Crystal record: Hf2NbB4 (Immm)

This crystal was derived from Ti2NbB4 (Immm) by replacing Ti by Hf.

We optimised the atoms and lattice with plane-wave r2SCAN in VASP, keeping the symmetry. We then ran TPSS (VASP) on the result. For comparison we relaxed it with PBEsol (VASP) and the machine-learned potential PET-MAD-S 1.6.

Computing times, on virtual CPUs of a shared AMD EPYC server
Method | k-points | One run
r2SCAN (VASP) | 12×12×12 | 4.1 min on 4 CPUs
PBEsol (VASP) | 12×12×12 | 3 min on 2 CPUs
TPSS (VASP) | 12×12×12 | 4.1 min on 4 CPUs
MS0 (VASP) | 12×12×12 | 2.5 min on 8 CPUs
PET-MAD-S 1.6 | n/a | under 1 s on 1 CPU
One run is the wall time to compute the 7-atom cell from scratch, at fixed geometry with those k-points, plus any analysis of its bands, orbitals and charges, which differs between methods.

Optical values are for the mean permittivity over polarisations, from direct transitions, broadened by 0.1 eV or more, and lack excitons, local fields and phonons. They have a k-mesh of their own (18×18×18), which can leave them a few per cent off. Free electrons have Gaussian fillings of 0.2 eV here, and an assumed damping of 0.1 eV. In tests on known metals, the reflectance of orange or red light was typically 5 points off, but up to 30 in coloured ones such as copper and gold. In tests on known crystals, the index and extinction at 193 nm were typically 0.1 off, and at times 0.6. The density of states is a broadened average over interpolated bands, and can be 20% or more from the value at the Fermi level itself.

Property | Method and value
Formation energy (eV/atom) | r2SCAN gives −0.859, PBEsol gives −0.863, PET-MAD-S 1.6 gives −0.881
Volume per atom (Å³) | r2SCAN gives 11.20, PBEsol gives 11.03, PET-MAD-S 1.6 gives 11.21
Reflectance at 589 nm (%) | r2SCAN gives 53.2, PBEsol gives 52.8, TPSS gives 52.4
Refractive index at 589 nm | r2SCAN gives 3.41, PBEsol gives 3.39, TPSS gives 3.37
Extinction coefficient at 193 nm | r2SCAN gives 2.05, PBEsol gives 2.05, TPSS gives 2.04
Bulk modulus (GPa) | PET-MAD-S 1.6 gives 192
Density of states at E_F (states/eV per atom) | r2SCAN gives 0.27, PBEsol gives 0.35, TPSS gives 0.34

It has no band gap in r2SCAN, and the states at the Fermi level are mainly Hf d and Nb d.

At 0 K, PET-MAD-S 1.6 finds no imaginary vibration in a supercell of 28 atoms.

The crystal is orthorhombic (Immm). Its primitive cell in POSCAR format:
Hf2NbB4
1.0
-3.1475 0 0
0 3.4262 0
1.5738 -1.7131 -7.2725
B Hf Nb
4 2 1
Direct
0.6258 0.6258 0.2516
0.3742 0.3742 0.7484
0.0623 0.5623 0.1245
0.9377 0.4377 0.8755
0.8172 0.8172 0.6345
0.1828 0.1828 0.3655
0.5 0 0